Relaxed structures: CrPd3

In CrPd3, one Cr atom in 8 was replaced by Co or W. All runs used one cell of 32 atoms, in which the atoms and the lattice relaxed.

Co substituting for Cr in CrPd3 (Pm-3m), 1 in 8, spin-polarized, relaxed in PBEsol:
{"group": "Pm-3m", "cell": {"a": 7.679}, "sites": [["Co", "1a", 0, 0, 0], ["Cr", "1b", 0.5, 0.5, 0.5], ["Cr", "3c", 0, 0.5, 0.5], ["Cr", "3d", 0, 0, 0.5], ["Pd", "12i", 0, 0.2495, 0.2495], ["Pd", "12j", 0.2494, 0.2494, 0.5]]}

W substituting for Cr in CrPd3 (Pm-3m), 1 in 8, spin-polarized, relaxed in PBEsol:
{"group": "Pm-3m", "cell": {"a": 7.701}, "sites": [["Cr", "1b", 0.5, 0.5, 0.5], ["Cr", "3c", 0, 0.5, 0.5], ["Cr", "3d", 0, 0, 0.5], ["Pd", "12i", 0, 0.2482, 0.2482], ["Pd", "12j", 0.2497, 0.2497, 0.5], ["W", "1a", 0, 0, 0]]}
